Relaxed structures: BaMgCu2

In BaMgCu2, one Cu atom in 16 was replaced by Mn or Ag. All runs used one cell of 32 atoms, in which the atoms and the lattice relaxed.

BaMgCu2 (P63/mmc), relaxed in N12 (VASP):
{"group": "P6_3/mmc", "cell": {"a": 4.54, "c": 10.987}, "sites": [["Ba", "2d", "1/3", "2/3", 0.75], ["Cu", "4f", "1/3", "2/3", 0.0335], ["Mg", "2a", 0, 0, 0]]}

BaMgCu2 (P63/mmc), relaxed in HSE06 (our DFT code):
{"group": "P6_3/mmc", "cell": {"a": 4.603, "c": 11.234}, "sites": [["Ba", "2d", "1/3", "2/3", 0.75], ["Cu", "4f", "1/3", "2/3", 0.0325], ["Mg", "2a", 0, 0, 0]]}

Mn substituting for Cu in BaMgCu2 (P63/mmc), 1 in 16, spin-polarized, relaxed in r2SCAN (our DFT code):
{"group": "P3m1", "cell": {"a": 9.117, "c": 11.219}, "sites": [["Ba", "1a", 0, 0, 0.2433], ["Ba", "1c", "2/3", "1/3", 0.7471], ["Ba", "3d", 0.17, 0.34, 0.7532], ["Ba", "3d", 0.5004, 0.0008, 0.2497], ["Cu", "1a", 0, 0, 0.9688], ["Cu", "1c", "2/3", "1/3", 0.0258], ["Cu", "1c", "2/3", "1/3", 0.4665], ["Cu", "3d", 0.0038, 0.5019, 0.528], ["Cu", "3d", 0.1653, 0.3305, 0.4731], ["Cu", "3d", 0.1665, 0.3329, 0.0301], ["Cu", "3d", 0.5001, 0.0001, 0.9719], ["Mg", "1b", "1/3", "2/3", 0.0055], ["Mg", "1b", "1/3", "2/3", 0.4961], ["Mg", "3d", 0.3337, 0.1669, 0.9986], ["Mg", "3d", 0.3435, 0.1718, 0.4987], ["Mn", "1a", 0, 0, 0.5369]]}

Mn substituting for Cu in BaMgCu2 (P63/mmc), 1 in 16, spin-polarized, relaxed in PBEsol (our DFT code):
{"group": "P3m1", "cell": {"a": 9.035, "c": 10.901}, "sites": [["Ba", "1a", 0, 0, 0.246], ["Ba", "1c", "2/3", "1/3", 0.7488], ["Ba", "3d", 0.1689, 0.3378, 0.7519], ["Ba", "3d", 0.5002, 0.0004, 0.2498], ["Cu", "1a", 0, 0, 0.9665], ["Cu", "1c", "2/3", "1/3", 0.0306], ["Cu", "1c", "2/3", "1/3", 0.4659], ["Cu", "3d", 0.0028, 0.5014, 0.5311], ["Cu", "3d", 0.1642, 0.3285, 0.4702], ["Cu", "3d", 0.1666, 0.3332, 0.0321], ["Cu", "3d", 0.5001, 0.0001, 0.9693], ["Mg", "1b", "1/3", "2/3", 0.0028], ["Mg", "1b", "1/3", "2/3", 0.4966], ["Mg", "3d", 0.3334, 0.1667, 0.9995], ["Mg", "3d", 0.3416, 0.1708, 0.4985], ["Mn", "1a", 0, 0, 0.536]]}

Mn substituting for Cu in BaMgCu2 (P63/mmc), 1 in 16, spin-polarized, relaxed in N12 (VASP):
{"group": "P3m1", "cell": {"a": 9.099, "c": 10.996}, "sites": [["Ba", "1a", 0, 0, 0.247], ["Ba", "1c", "2/3", "1/3", 0.7491], ["Ba", "3d", 0.168, 0.336, 0.751], ["Ba", "3d", 0.5002, 0.0004, 0.2502], ["Cu", "1a", 0, 0, 0.9639], ["Cu", "1c", "2/3", "1/3", 0.033], ["Cu", "1c", "2/3", "1/3", 0.4648], ["Cu", "3d", 0.0024, 0.5012, 0.5335], ["Cu", "3d", 0.1642, 0.3284, 0.4676], ["Cu", "3d", 0.1667, 0.3334, 0.0337], ["Cu", "3d", 0.5001, 0.0001, 0.9676], ["Mg", "1b", "1/3", "2/3", 0.0021], ["Mg", "1b", "1/3", "2/3", 0.4972], ["Mg", "3d", 0.3333, 0.1667, 0.9998], ["Mg", "3d", 0.3401, 0.1701, 0.4985], ["Mn", "1a", 0, 0, 0.5371]]}

Mn substituting for Cu in BaMgCu2 (P63/mmc), 1 in 16, spin-polarized, relaxed in HSE06 (our DFT code):
{"group": "P3m1", "cell": {"a": 9.256, "c": 11.289}, "sites": [["Ba", "1a", 0, 0, 0.2419], ["Ba", "1c", "2/3", "1/3", 0.7474], ["Ba", "3d", 0.0001, 0.5, 0.2498], ["Ba", "3d", 0.1703, 0.3407, 0.7539], ["Cu", "1a", 0, 0, 0.9638], ["Cu", "1c", "2/3", "1/3", 0.029], ["Cu", "1c", "2/3", "1/3", 0.4635], ["Cu", "3d", 0.0033, 0.5016, 0.5317], ["Cu", "3d", 0.1653, 0.3305, 0.4707], ["Cu", "3d", 0.1666, 0.3332, 0.0332], ["Cu", "3d", 0.5002, 0.0004, 0.969], ["Mg", "1b", "1/3", "2/3", 0.0045], ["Mg", "1b", "1/3", "2/3", 0.4982], ["Mg", "3d", 0.3336, 0.1668, 0.999], ["Mg", "3d", 0.345, 0.1725, 0.4963], ["Mn", "1a", 0, 0, 0.5411]]}

Ag substituting for Cu in BaMgCu2 (P63/mmc), 1 in 16, relaxed in r2SCAN (our DFT code):
{"group": "P3m1", "cell": {"a": 9.114, "c": 11.184}, "sites": [["Ag", "1a", 0, 0, 0.5433], ["Ba", "1a", 0, 0, 0.2476], ["Ba", "1c", "2/3", "1/3", 0.7495], ["Ba", "3d", 0, 0.5, 0.2494], ["Ba", "3d", 0.1685, 0.3371, 0.7515], ["Cu", "1a", 0, 0, 0.9699], ["Cu", "1c", "2/3", "1/3", 0.0282], ["Cu", "1c", "2/3", "1/3", 0.4688], ["Cu", "3d", 0.0013, 0.5006, 0.5286], ["Cu", "3d", 0.1666, 0.3331, 0.0301], ["Cu", "3d", 0.1701, 0.3402, 0.4692], ["Cu", "3d", 0.5, 0.0001, 0.9703], ["Mg", "1b", "1/3", "2/3", 0.001], ["Mg", "1b", "1/3", "2/3", 0.501], ["Mg", "3d", 0.3334, 0.1667, 0.9998], ["Mg", "3d", 0.3382, 0.1691, 0.4979]]}

Ag substituting for Cu in BaMgCu2 (P63/mmc), 1 in 16, relaxed in PBEsol (our DFT code):
{"group": "P3m1", "cell": {"a": 9.048, "c": 10.88}, "sites": [["Ag", "1a", 0, 0, 0.5452], ["Ba", "1a", 0, 0, 0.2471], ["Ba", "1c", "2/3", "1/3", 0.7493], ["Ba", "3d", 0.1689, 0.3378, 0.7516], ["Ba", "3d", 0.5, 0.0001, 0.2495], ["Cu", "1a", 0, 0, 0.967], ["Cu", "1c", "2/3", "1/3", 0.0302], ["Cu", "1c", "2/3", "1/3", 0.4668], ["Cu", "3d", 0.0011, 0.5006, 0.5307], ["Cu", "3d", 0.1665, 0.3331, 0.0322], ["Cu", "3d", 0.1697, 0.3394, 0.4674], ["Cu", "3d", 0.5, 0.0001, 0.9685], ["Mg", "1b", "1/3", "2/3", 0.0018], ["Mg", "1b", "1/3", "2/3", 0.5003], ["Mg", "3d", 0.3333, 0.1667, 0.9996], ["Mg", "3d", 0.3378, 0.1689, 0.498]]}

Ag substituting for Cu in BaMgCu2 (P63/mmc), 1 in 16, relaxed in N12 (VASP):
{"group": "P3m1", "cell": {"a": 9.118, "c": 11.002}, "sites": [["Ag", "1a", 0, 0, 0.5453], ["Ba", "1a", 0, 0, 0.2475], ["Ba", "1c", "2/3", "1/3", 0.7493], ["Ba", "3d", 0.1689, 0.3378, 0.7514], ["Ba", "3d", 0.5001, 0.0002, 0.2497], ["Cu", "1a", 0, 0, 0.9641], ["Cu", "1c", "2/3", "1/3", 0.0326], ["Cu", "1c", "2/3", "1/3", 0.4649], ["Cu", "3d", 0.0001, 0.5001, 0.967], ["Cu", "3d", 0.0016, 0.5008, 0.533], ["Cu", "3d", 0.1666, 0.3332, 0.0339], ["Cu", "3d", 0.1693, 0.3386, 0.4657], ["Mg", "1b", "1/3", "2/3", 0.0024], ["Mg", "1b", "1/3", "2/3", 0.4996], ["Mg", "3d", 0.3332, 0.1666, 0.9992], ["Mg", "3d", 0.3385, 0.1692, 0.4982]]}

Ag substituting for Cu in BaMgCu2 (P63/mmc), 1 in 16, relaxed in HSE06 (our DFT code):
{"group": "P3m1", "cell": {"a": 9.242, "c": 11.259}, "sites": [["Ag", "1a", 0, 0, 0.5432], ["Ba", "1a", 0, 0, 0.2473], ["Ba", "1c", "2/3", "1/3", 0.7492], ["Ba", "3d", 0.1683, 0.3367, 0.7514], ["Ba", "3d", 0.5, 0.0001, 0.2497], ["Cu", "1a", 0, 0, 0.9667], ["Cu", "1c", "2/3", "1/3", 0.0309], ["Cu", "1c", "2/3", "1/3", 0.4661], ["Cu", "3d", 0.0012, 0.5006, 0.5315], ["Cu", "3d", 0.1666, 0.3332, 0.0329], ["Cu", "3d", 0.1694, 0.3389, 0.4669], ["Cu", "3d", 0.5001, 0.0001, 0.9677], ["Mg", "1b", "1/3", "2/3", 0.0011], ["Mg", "1b", "1/3", "2/3", 0.5006], ["Mg", "3d", 0.3334, 0.1667, 0.9998], ["Mg", "3d", 0.3383, 0.1691, 0.4983]]}
